Relaxed structures: Na5CuO2S

In Na5CuO2S, one Cu atom in 4 was replaced by Mg or Ag. All runs used one cell of 36 atoms, in which the atoms and the lattice relaxed.

Na5CuO2S (P4/mmm), relaxed in vdW-DF2 (VASP):
{"group": "P4/mmm", "cell": {"a": 4.581, "c": 8.307}, "sites": [["Cu", "1b", 0, 0, 0.5], ["Na", "1a", 0, 0, 0], ["Na", "4i", 0, 0.5, 0.2368], ["O", "2g", 0, 0, 0.2775], ["S", "1c", 0.5, 0.5, 0]]}

Mg substituting for Cu in Na5CuO2S (P4/mmm), 1 in 4, spin-polarized, relaxed in r2SCAN (VASP):
{"group": "I4/mmm", "cell": {"a": 9.027, "c": 16.418}, "sites": [["Cu", "2b", 0, 0, 0.5], ["Cu", "4c", 0, 0.5, 0], ["Mg", "2a", 0, 0, 0], ["Na", "4d", 0, 0.5, 0.25], ["Na", "4e", 0, 0, 0.2528], ["Na", "16n", 0, 0.2502, 0.3721], ["Na", "16n", 0, 0.2522, 0.1371], ["O", "4e", 0, 0, 0.1127], ["O", "4e", 0, 0, 0.3907], ["O", "8g", 0, 0.5, 0.1101], ["S", "8f", 0.25, 0.25, 0.25]]}

Mg substituting for Cu in Na5CuO2S (P4/mmm), 1 in 4, spin-polarized, relaxed in PBEsol (VASP):
{"group": "I4/mmm", "cell": {"a": 9.064, "c": 16.449}, "sites": [["Cu", "2b", 0, 0, 0.5], ["Cu", "4c", 0, 0.5, 0], ["Mg", "2a", 0, 0, 0], ["Na", "4d", 0, 0.5, 0.25], ["Na", "4e", 0, 0, 0.253], ["Na", "16n", 0, 0.2503, 0.3729], ["Na", "16n", 0, 0.2521, 0.1365], ["O", "4e", 0, 0, 0.1126], ["O", "4e", 0, 0, 0.3911], ["O", "8g", 0, 0.5, 0.1096], ["S", "8f", 0.25, 0.25, 0.25]]}

Mg substituting for Cu in Na5CuO2S (P4/mmm), 1 in 4, spin-polarized, relaxed in vdW-DF2 (VASP):
{"group": "I4/mmm", "cell": {"a": 9.169, "c": 16.809}, "sites": [["Cu", "2b", 0, 0, 0.5], ["Cu", "4c", 0, 0.5, 0], ["Mg", "2a", 0, 0, 0], ["Na", "4d", 0, 0.5, 0.25], ["Na", "4e", 0, 0, 0.2522], ["Na", "16n", 0, 0.2503, 0.3707], ["Na", "16n", 0, 0.252, 0.1373], ["O", "4e", 0, 0, 0.1117], ["O", "4e", 0, 0, 0.3898], ["O", "8g", 0, 0.5, 0.1109], ["S", "8f", 0.25, 0.25, 0.25]]}

Ag substituting for Cu in Na5CuO2S (P4/mmm), 1 in 4, relaxed in r2SCAN (VASP):
{"group": "I4/mmm", "cell": {"a": 9.015, "c": 16.453}, "sites": [["Ag", "2a", 0, 0, 0], ["Cu", "2b", 0, 0, 0.5], ["Cu", "4c", 0, 0.5, 0], ["Na", "4d", 0, 0.5, 0.25], ["Na", "4e", 0, 0, 0.2544], ["Na", "16n", 0, 0.2501, 0.1351], ["Na", "16n", 0, 0.2504, 0.3707], ["O", "4e", 0, 0, 0.121], ["O", "4e", 0, 0, 0.391], ["O", "8g", 0, 0.5, 0.1096], ["S", "8f", 0.25, 0.25, 0.25]]}

Ag substituting for Cu in Na5CuO2S (P4/mmm), 1 in 4, relaxed in PBEsol (VASP):
{"group": "I4/mmm", "cell": {"a": 9.053, "c": 16.451}, "sites": [["Ag", "2a", 0, 0, 0], ["Cu", "2b", 0, 0, 0.5], ["Cu", "4c", 0, 0.5, 0], ["Na", "4d", 0, 0.5, 0.25], ["Na", "4e", 0, 0, 0.2542], ["Na", "16n", 0, 0.2502, 0.134], ["Na", "16n", 0, 0.2505, 0.3713], ["O", "4e", 0, 0, 0.1202], ["O", "4e", 0, 0, 0.3913], ["O", "8g", 0, 0.5, 0.1092], ["S", "8f", 0.25, 0.25, 0.25]]}

Ag substituting for Cu in Na5CuO2S (P4/mmm), 1 in 4, relaxed in vdW-DF2 (VASP):
{"group": "I4/mmm", "cell": {"a": 9.15, "c": 16.871}, "sites": [["Ag", "2a", 0, 0, 0], ["Cu", "2b", 0, 0, 0.5], ["Cu", "4c", 0, 0.5, 0], ["Na", "4d", 0, 0.5, 0.25], ["Na", "4e", 0, 0, 0.2546], ["Na", "16n", 0, 0.2502, 0.1359], ["Na", "16n", 0, 0.2505, 0.3698], ["O", "4e", 0, 0, 0.1219], ["O", "4e", 0, 0, 0.3904], ["O", "8g", 0, 0.5, 0.1102], ["S", "8f", 0.25, 0.25, 0.25]]}
